Relaxed structures: CrFe4Rh

Biaxial strain was applied to CrFe4Rh in the (001) plane. Positive strain is tensile. The atoms and the rest of the lattice relaxed, so that the only stress is the imposed one.

CrFe4Rh (F-43m), spin-polarized, relaxed in LDA (our DFT code) (doubtful):
{"group": "F-43m", "cell": {"a": 6.409}, "sites": [["Cr", "4a", 0, 0, 0], ["Fe", "16e", 0.1245, 0.1245, 0.3755], ["Rh", "4d", 0.25, 0.25, 0.75]]}

CrFe4Rh (F-43m), +0.75% biaxial strain in the (001) plane, spin-polarized, relaxed in PBEsol (VASP) (doubtful):
{"group": "I-4m2", "cell": {"a": 4.637, "c": 6.473}, "sites": [["Cr", "2a", 0, 0, 0], ["Fe", "8i", 0, 0.2492, 0.3751], ["Rh", "2d", 0, 0.5, 0.75]]}

CrFe4Rh (F-43m), +0.75% biaxial strain in the (001) plane, spin-polarized, relaxed in LDA (our DFT code) (doubtful):
{"group": "I-4m2", "cell": {"a": 4.566, "c": 6.372}, "sites": [["Cr", "2a", 0, 0, 0], ["Fe", "8i", 0, 0.2488, 0.3752], ["Rh", "2d", 0, 0.5, 0.75]]}

CrFe4Rh (F-43m), +0.75% biaxial strain in the (001) plane, spin-polarized, relaxed in r2SCAN (our DFT code) (doubtful):
{"group": "I-4m2", "cell": {"a": 4.833, "c": 6.741}, "sites": [["Cr", "2a", 0, 0, 0], ["Fe", "8i", 0, 0.2516, 0.6254], ["Rh", "2c", 0, 0.5, 0.25]]}

CrFe4Rh (F-43m), +1.5% biaxial strain in the (001) plane, spin-polarized, relaxed in PBEsol (VASP) (doubtful):
{"group": "I-4m2", "cell": {"a": 4.672, "c": 6.437}, "sites": [["Cr", "2a", 0, 0, 0], ["Fe", "8i", 0, 0.2491, 0.625], ["Rh", "2c", 0, 0.5, 0.25]]}

CrFe4Rh (F-43m), +1.5% biaxial strain in the (001) plane, spin-polarized, relaxed in LDA (our DFT code) (doubtful):
{"group": "I-4m2", "cell": {"a": 4.6, "c": 6.335}, "sites": [["Cr", "2a", 0, 0, 0], ["Fe", "8i", 0, 0.2485, 0.3749], ["Rh", "2d", 0, 0.5, 0.75]]}

CrFe4Rh (F-43m), +1.5% biaxial strain in the (001) plane, spin-polarized, relaxed in r2SCAN (our DFT code) (doubtful):
{"group": "I-4m2", "cell": {"a": 4.869, "c": 6.699}, "sites": [["Cr", "2a", 0, 0, 0], ["Fe", "8i", 0, 0.252, 0.3748], ["Rh", "2d", 0, 0.5, 0.75]]}

CrFe4Rh (F-43m), +2.25% biaxial strain in the (001) plane, spin-polarized, relaxed in PBEsol (VASP) (doubtful):
{"group": "I-4m2", "cell": {"a": 4.706, "c": 6.402}, "sites": [["Cr", "2a", 0, 0, 0], ["Fe", "8i", 0, 0.2489, 0.3748], ["Rh", "2d", 0, 0.5, 0.75]]}

CrFe4Rh (F-43m), +2.25% biaxial strain in the (001) plane, spin-polarized, relaxed in LDA (our DFT code) (doubtful):
{"group": "I-4m2", "cell": {"a": 4.634, "c": 6.3}, "sites": [["Cr", "2a", 0, 0, 0], ["Fe", "8i", 0, 0.2482, 0.6254], ["Rh", "2c", 0, 0.5, 0.25]]}

CrFe4Rh (F-43m), +2.25% biaxial strain in the (001) plane, spin-polarized, relaxed in r2SCAN (our DFT code) (doubtful):
{"group": "I-4m2", "cell": {"a": 4.905, "c": 6.656}, "sites": [["Cr", "2a", 0, 0, 0], ["Fe", "8i", 0, 0.2524, 0.3752], ["Rh", "2d", 0, 0.5, 0.75]]}

CrFe4Rh (F-43m), +2.25% biaxial strain in the (001) plane, other dimensions held, spin-polarized, relaxed in PBEsol (VASP) (doubtful):
{"group": "I-4m2", "cell": {"a": 4.706, "c": 6.509}, "sites": [["Cr", "2a", 0, 0, 0], ["Fe", "8i", 0, 0.2492, 0.3751], ["Rh", "2d", 0, 0.5, 0.75]]}

CrFe4Rh (F-43m), +2.25% biaxial strain in the (001) plane, other dimensions held, spin-polarized, relaxed in LDA (our DFT code) (doubtful):
{"group": "I-4m2", "cell": {"a": 4.634, "c": 6.41}, "sites": [["Cr", "2a", 0, 0, 0], ["Fe", "8i", 0, 0.2487, 0.625], ["Rh", "2c", 0, 0.5, 0.25]]}

CrFe4Rh (F-43m), +2.25% biaxial strain in the (001) plane, other dimensions held, spin-polarized, relaxed in r2SCAN (our DFT code) (doubtful):
{"group": "I-4m2", "cell": {"a": 4.905, "c": 6.785}, "sites": [["Cr", "2a", 0, 0, 0], ["Fe", "8i", 0, 0.2521, 0.3746], ["Rh", "2d", 0, 0.5, 0.75]]}
